Relaxed structures: ScZrNi2

In ScZrNi2, a fraction x of the Zr atoms was replaced by Hf. Every composition used one cell of 12 atoms with 3 of these sites, and the atoms and the lattice relaxed.

ScZrNi2 (Cmmm), relaxed in r2SCAN:
{"group": "Cmmm", "cell": {"a": 6.357, "b": 6.395, "c": 3.142}, "sites": [["Ni", "4f", 0.25, 0.25, 0.5], ["Sc", "2a", 0, 0, 0], ["Zr", "2b", 0, 0.5, 0]]}

ScZrNi2 (started in Cmmm), relaxed in PBEsol:
{"group": "C2/m", "cell": {"a": 6.358, "b": 6.323, "c": 3.101, "beta": 90.03}, "sites": [["Ni", "4f", 0.25, 0.25, 0.5], ["Sc", "2a", 0, 0, 0], ["Zr", "2b", 0, 0.5, 0]]}

ScZrNi2 (started in Cmmm), relaxed in HSE06:
{"group": "C2/m", "cell": {"a": 6.39, "b": 6.342, "c": 3.158, "beta": 90.06}, "sites": [["Ni", "4f", 0.25, 0.25, 0.5], ["Sc", "2a", 0, 0, 0], ["Zr", "2b", 0, 0.5, 0]]}

Sc3Hf2ZrNi6 (C2/m), relaxed in PBEsol:
{"group": "C2/m", "cell": {"a": 8.864, "b": 6.285, "c": 7.053, "beta": 109.45}, "sites": [["Hf", "4i", 0.1668, 0.5, 0.1675], ["Ni", "4f", 0.25, 0.25, 0.5], ["Ni", "8j", 0.0833, 0.2523, 0.8382], ["Sc", "2d", 0, 0.5, 0.5], ["Sc", "4i", 0.1675, 0, 0.1663], ["Zr", "2c", 0, 0, 0.5]]}

ScHfNi2 (Cmmm), relaxed in r2SCAN:
{"group": "Cmmm", "cell": {"a": 6.3, "b": 6.347, "c": 3.137}, "sites": [["Hf", "2b", 0, 0.5, 0], ["Ni", "4f", 0.25, 0.25, 0.5], ["Sc", "2a", 0, 0, 0]]}

ScHfNi2 (started in Cmmm), relaxed in PBEsol:
{"group": "C2/m", "cell": {"a": 6.317, "b": 6.27, "c": 3.103, "beta": 90.03}, "sites": [["Hf", "2b", 0, 0.5, 0], ["Ni", "4f", 0.25, 0.25, 0.5], ["Sc", "2a", 0, 0, 0]]}

ScHfNi2 (started in Cmmm), relaxed in HSE06:
{"group": "C2/m", "cell": {"a": 6.361, "b": 6.305, "c": 3.154, "beta": 90.05}, "sites": [["Hf", "2b", 0, 0.5, 0], ["Ni", "4f", 0.25, 0.25, 0.5], ["Sc", "2a", 0, 0, 0]]}
